Crystal record: MgHgZnSe3 (Imm2)

MgHgZnSe3 was built from MgHgZnS3 (Imm2; itself made from ZnS by substitution) by replacing S by Se.

HSE06: hybrid DFT (VASP), gave the structure
r2SCAN: meta-GGA DFT (VASP), relaxed for itself
SevenNet-l3i5+D3(BJ): machine-learned potential, relaxed for itself
HLE17: meta-GGA DFT (VASP), at the HSE06 geometry

Computing times, on virtual CPUs of a shared Intel Xeon server
Method | k-points | One run
HSE06 (VASP) | 4×4×4 | not given
r2SCAN (VASP) | 7×7×7 | not given
HLE17 (VASP) | 7×7×7 | not given
GLLB-SC (GPAW) | 7×7×7 | 7.6 min on 2 CPUs
DD-r2SCANH (VASP) | 4×4×4 | not given
SevenNet-l3i5+D3(BJ) | n/a | under 1 s on 1 CPU
One run is the wall time to compute the 6-atom cell from scratch, at fixed geometry with those k-points, plus any analysis of its bands, orbitals and charges, which differs between methods. One run of DD-r2SCANH (VASP) leaves out the run for its permittivity. Semilocal runs correct the energies, forces and stresses of HSE06 (VASP) for a coarse k-mesh, and a single run's time leaves them out.

Spin-orbit coupling is left out of the properties listed below, though the crystal holds Hg. HLE17 is the meta-GGA TPSS with its exchange raised by a quarter and its correlation halved, for band gaps. The HSE06 k-mesh is coarse, which can put its gap about 0.05 eV off.

Orthorhombic, Imm2 (No. 44), with a = 4.194 Å, b = 4.202 Å, c = 17.855 Å
Mg 2a (0, 0, 0.3380)
Se 2b (0, 1/2, 0.2559), 2b (1/2, 0, 0.4216), 2b (1/2, 0, 0.0729)
Zn 2a (0, 0, 0.9975)
Hg 2a (0, 0, 0.6640)

Mg has 4 Se at 2.56 to 2.57 Å; Zn has 4 Se at 2.49 to 2.50 Å; Hg has 4 Se at 2.66 Å.

Property | Method and value
Band gap (eV) | HSE06 gives 1.60, r2SCAN gives 1.11, HLE17 gives 1.46
Formation energy (eV/atom) | HSE06 gives −0.849, r2SCAN gives −0.833, SevenNet-l3i5+D3(BJ) gives −0.662
Volume per atom (Å³) | HSE06 gives 26.23, r2SCAN gives 26.07, SevenNet-l3i5+D3(BJ) gives 26.01
Bulk modulus (GPa) | SevenNet-l3i5+D3(BJ) gives 51
Harmonic-mean electron mass (m_e) | r2SCAN gives 0.114, HLE17 gives 0.155
Harmonic-mean hole mass (m_e) | r2SCAN gives 0.30, HLE17 gives 0.41

In HSE06 the gap is direct; the valence edge is mainly Se p; the conduction edge is mainly Se s and Hg s. PBEsol in the program GPAW disagrees on the band gap, giving 0.65 eV.

At 0 K, SevenNet-l3i5+D3(BJ) finds no imaginary vibration in a supercell of 24 atoms.